Relaxed structures: Cr3CuN

In Cr3CuN, a fraction x of the N atoms was replaced by C. Every composition used one cell of 10 atoms with 2 of these sites, and the atoms and the lattice relaxed.

Cr3CuN (Pm-3m), relaxed in PBE (Quantum ESPRESSO):
{"group": "Pm-3m", "cell": {"a": 3.784}, "sites": [["Cr", "3c", 0, 0.5, 0.5], ["Cu", "1a", 0, 0, 0], ["N", "1b", 0.5, 0.5, 0.5]]}

Cr3CuN (Pm-3m), relaxed in r2SCAN (our DFT code):
{"group": "Pm-3m", "cell": {"a": 3.758}, "sites": [["Cr", "3c", 0, 0.5, 0.5], ["Cu", "1a", 0, 0, 0], ["N", "1b", 0.5, 0.5, 0.5]]}

Cr6Cu2CN (Fm-3m), relaxed in PBE (Quantum ESPRESSO):
{"group": "Fm-3m", "cell": {"a": 7.601}, "sites": [["C", "4a", 0, 0, 0], ["Cr", "24e", 0, 0, 0.251], ["Cu", "8c", 0.25, 0.25, 0.25], ["N", "4b", 0, 0, 0.5]]}

Cr6Cu2CN (Fm-3m), relaxed in r2SCAN (our DFT code):
{"group": "Fm-3m", "cell": {"a": 7.55}, "sites": [["C", "4a", 0, 0, 0], ["Cr", "24e", 0, 0, 0.2512], ["Cu", "8c", 0.25, 0.25, 0.25], ["N", "4b", 0, 0, 0.5]]}

Cr3CuC (Pm-3m), relaxed in PBEsol (our DFT code):
{"group": "Pm-3m", "cell": {"a": 3.774}, "sites": [["C", "1b", 0.5, 0.5, 0.5], ["Cr", "3c", 0, 0.5, 0.5], ["Cu", "1a", 0, 0, 0]]}

Cr3CuC (Pm-3m), relaxed in PBE (Quantum ESPRESSO):
{"group": "Pm-3m", "cell": {"a": 3.816}, "sites": [["C", "1b", 0.5, 0.5, 0.5], ["Cr", "3c", 0, 0.5, 0.5], ["Cu", "1a", 0, 0, 0]]}

Cr3CuC (Pm-3m), relaxed in r2SCAN (our DFT code):
{"group": "Pm-3m", "cell": {"a": 3.791}, "sites": [["C", "1b", 0.5, 0.5, 0.5], ["Cr", "3c", 0, 0.5, 0.5], ["Cu", "1a", 0, 0, 0]]}
